Relaxed structures: TiMoCN

In TiMoCN, every Mo atom was replaced by Nb or Ru. Each began in the structure of TiMoCN, and the atoms and the lattice relaxed within its symmetry.

TiMoCN (P-3m1), relaxed in optB88-vdW (VASP):
{"group": "P-3m1", "cell": {"a": 2.924, "c": 11.082}, "sites": [["C", "2d", "1/3", "2/3", 0.1285], ["Mo", "2c", 0, 0, 0.2505], ["N", "2d", "1/3", "2/3", 0.3762], ["Ti", "1a", 0, 0, 0], ["Ti", "1b", 0, 0, 0.5]]}

TiMoCN (P-3m1), relaxed in r2SCAN-L (VASP):
{"group": "P-3m1", "cell": {"a": 2.924, "c": 11.049}, "sites": [["C", "2d", "1/3", "2/3", 0.1282], ["Mo", "2c", 0, 0, 0.2503], ["N", "2d", "1/3", "2/3", 0.3769], ["Ti", "1a", 0, 0, 0], ["Ti", "1b", 0, 0, 0.5]]}

TiNbCN (P-3m1), relaxed in PBEsol (our DFT code):
{"group": "P-3m1", "cell": {"a": 2.993, "c": 10.855}, "sites": [["C", "2d", "1/3", "2/3", 0.1232], ["N", "2d", "1/3", "2/3", 0.3855], ["Nb", "2c", 0, 0, 0.2506], ["Ti", "1a", 0, 0, 0], ["Ti", "1b", 0, 0, 0.5]]}

TiNbCN (P-3m1), relaxed in optB88-vdW (VASP):
{"group": "P-3m1", "cell": {"a": 3.024, "c": 10.938}, "sites": [["C", "2d", "1/3", "2/3", 0.123], ["N", "2d", "1/3", "2/3", 0.3862], ["Nb", "2c", 0, 0, 0.2503], ["Ti", "1a", 0, 0, 0], ["Ti", "1b", 0, 0, 0.5]]}

TiNbCN (P-3m1), relaxed in r2SCAN-L (VASP):
{"group": "P-3m1", "cell": {"a": 3.023, "c": 10.914}, "sites": [["C", "2d", "1/3", "2/3", 0.1229], ["N", "2d", "1/3", "2/3", 0.3874], ["Nb", "2c", 0, 0, 0.2502], ["Ti", "1a", 0, 0, 0], ["Ti", "1b", 0, 0, 0.5]]}

TiRuCN (P-3m1), unstable to distortion according to a learned potential, relaxed in PBEsol (our DFT code):
{"group": "P-3m1", "cell": {"a": 2.88, "c": 10.918}, "sites": [["C", "2d", "1/3", "2/3", 0.1352], ["N", "2d", "1/3", "2/3", 0.3902], ["Ru", "2c", 0, 0, 0.2453], ["Ti", "1a", 0, 0, 0], ["Ti", "1b", 0, 0, 0.5]]}

TiRuCN (P-3m1), unstable to distortion according to a learned potential, relaxed in optB88-vdW (VASP):
{"group": "P-3m1", "cell": {"a": 2.926, "c": 10.996}, "sites": [["C", "2d", "1/3", "2/3", 0.1345], ["N", "2d", "1/3", "2/3", 0.3923], ["Ru", "2c", 0, 0, 0.2437], ["Ti", "1a", 0, 0, 0], ["Ti", "1b", 0, 0, 0.5]]}

TiRuCN (P-3m1), unstable to distortion according to a learned potential, relaxed in r2SCAN-L (VASP):
{"group": "P-3m1", "cell": {"a": 2.932, "c": 10.955}, "sites": [["C", "2d", "1/3", "2/3", 0.1342], ["N", "2d", "1/3", "2/3", 0.3934], ["Ru", "2c", 0, 0, 0.2426], ["Ti", "1a", 0, 0, 0], ["Ti", "1b", 0, 0, 0.5]]}

TiNbCN (P-3m1), held on the lattice of TiMoCN, relaxed in r2SCAN (our DFT code):
{"group": "P-3m1", "cell": {"a": 2.916, "c": 11.019}, "sites": [["C", "2d", "1/3", "2/3", 0.1225], ["N", "2d", "1/3", "2/3", 0.3866], ["Nb", "2c", 0, 0, 0.2498], ["Ti", "1a", 0, 0, 0], ["Ti", "1b", 0, 0, 0.5]]}

TiNbCN (P-3m1), held on the lattice of TiMoCN, relaxed in PBEsol (our DFT code):
{"group": "P-3m1", "cell": {"a": 2.891, "c": 11.0}, "sites": [["C", "2d", "1/3", "2/3", 0.1226], ["N", "2d", "1/3", "2/3", 0.3845], ["Nb", "2c", 0, 0, 0.2503], ["Ti", "1a", 0, 0, 0], ["Ti", "1b", 0, 0, 0.5]]}

TiNbCN (P-3m1), held on the lattice of TiMoCN, relaxed in optB88-vdW (VASP):
{"group": "P-3m1", "cell": {"a": 2.924, "c": 11.082}, "sites": [["C", "2d", "1/3", "2/3", 0.1224], ["N", "2d", "1/3", "2/3", 0.3853], ["Nb", "2c", 0, 0, 0.25], ["Ti", "1a", 0, 0, 0], ["Ti", "1b", 0, 0, 0.5]]}

TiNbCN (P-3m1), held on the lattice of TiMoCN, relaxed in r2SCAN-L (VASP):
{"group": "P-3m1", "cell": {"a": 2.924, "c": 11.049}, "sites": [["C", "2d", "1/3", "2/3", 0.1222], ["N", "2d", "1/3", "2/3", 0.3865], ["Nb", "2c", 0, 0, 0.2498], ["Ti", "1a", 0, 0, 0], ["Ti", "1b", 0, 0, 0.5]]}
